Relaxed structures: Ga2Al5Sb7

In Ga2Al5Sb7, every Sb atom was replaced by P, As or Bi. Each began in the structure of Ga2Al5Sb7, and the atoms and the lattice relaxed within its symmetry.

Ga2Al5P7 (R3m), relaxed in PBEsol (VASP):
{"group": "R3m", "cell": {"a": 3.862, "c": 66.204}, "sites": [["Al", "3a", 0, 0, 0], ["Al", "3a", 0, 0, 0.2856], ["Al", "3a", 0, 0, 0.4288], ["Al", "3a", 0, 0, 0.5712], ["Al", "3a", 0, 0, 0.7144], ["Ga", "3a", 0, 0, 0.143], ["Ga", "3a", 0, 0, 0.857], ["P", "3a", 0, 0, 0.0358], ["P", "3a", 0, 0, 0.1785], ["P", "3a", 0, 0, 0.3214], ["P", "3a", 0, 0, 0.4645], ["P", "3a", 0, 0, 0.607], ["P", "3a", 0, 0, 0.7502], ["P", "3a", 0, 0, 0.8926]]}

Ga2Al5As7 (R3m), relaxed in PBEsol (VASP):
{"group": "R3m", "cell": {"a": 4.015, "c": 68.79}, "sites": [["Al", "3a", 0, 0, 0.2856], ["Al", "3a", 0, 0, 0.4287], ["Al", "3a", 0, 0, 0.5713], ["Al", "3a", 0, 0, 0.7143], ["Al", "3a", 0, 0, 0], ["As", "3a", 0, 0, 0.0358], ["As", "3a", 0, 0, 0.1786], ["As", "3a", 0, 0, 0.3214], ["As", "3a", 0, 0, 0.4644], ["As", "3a", 0, 0, 0.607], ["As", "3a", 0, 0, 0.7501], ["As", "3a", 0, 0, 0.8928], ["Ga", "3a", 0, 0, 0.143], ["Ga", "3a", 0, 0, 0.8571]]}

Ga2Al5Bi7 (R3m), relaxed in PBEsol (VASP):
{"group": "R3m", "cell": {"a": 4.499, "c": 76.555}, "sites": [["Al", "3a", 0, 0, 0.2855], ["Al", "3a", 0, 0, 0.4288], ["Al", "3a", 0, 0, 0.5711], ["Al", "3a", 0, 0, 0.7143], ["Al", "3a", 0, 0, 0.9999], ["Bi", "3a", 0, 0, 0.0359], ["Bi", "3a", 0, 0, 0.1787], ["Bi", "3a", 0, 0, 0.3215], ["Bi", "3a", 0, 0, 0.4647], ["Bi", "3a", 0, 0, 0.607], ["Bi", "3a", 0, 0, 0.7503], ["Bi", "3a", 0, 0, 0.8926], ["Ga", "3a", 0, 0, 0.143], ["Ga", "3a", 0, 0, 0.8568]]}

Ga2Al5Bi7 (R3m), held on the lattice of Ga2Al5Sb7, relaxed in r2SCAN (VASP):
{"group": "R3m", "cell": {"a": 4.365, "c": 74.74}, "sites": [["Al", "3a", 0, 0, 0.2856], ["Al", "3a", 0, 0, 0.4286], ["Al", "3a", 0, 0, 0.5712], ["Al", "3a", 0, 0, 0.7143], ["Al", "3a", 0, 0, 0], ["Bi", "3a", 0, 0, 0.0358], ["Bi", "3a", 0, 0, 0.1786], ["Bi", "3a", 0, 0, 0.3214], ["Bi", "3a", 0, 0, 0.4644], ["Bi", "3a", 0, 0, 0.6071], ["Bi", "3a", 0, 0, 0.7501], ["Bi", "3a", 0, 0, 0.8928], ["Ga", "3a", 0, 0, 0.143], ["Ga", "3a", 0, 0, 0.857]]}

Ga2Al5Bi7 (R3m), held on the lattice of Ga2Al5Sb7, relaxed in PBEsol (VASP):
{"group": "R3m", "cell": {"a": 4.354, "c": 74.512}, "sites": [["Al", "3a", 0, 0, 0], ["Al", "3a", 0, 0, 0.2856], ["Al", "3a", 0, 0, 0.4288], ["Al", "3a", 0, 0, 0.5713], ["Al", "3a", 0, 0, 0.7144], ["Bi", "3a", 0, 0, 0.1073], ["Bi", "3a", 0, 0, 0.2498], ["Bi", "3a", 0, 0, 0.393], ["Bi", "3a", 0, 0, 0.5354], ["Bi", "3a", 0, 0, 0.6786], ["Bi", "3a", 0, 0, 0.8214], ["Bi", "3a", 0, 0, 0.9642], ["Ga", "3a", 0, 0, 0.143], ["Ga", "3a", 0, 0, 0.857]]}
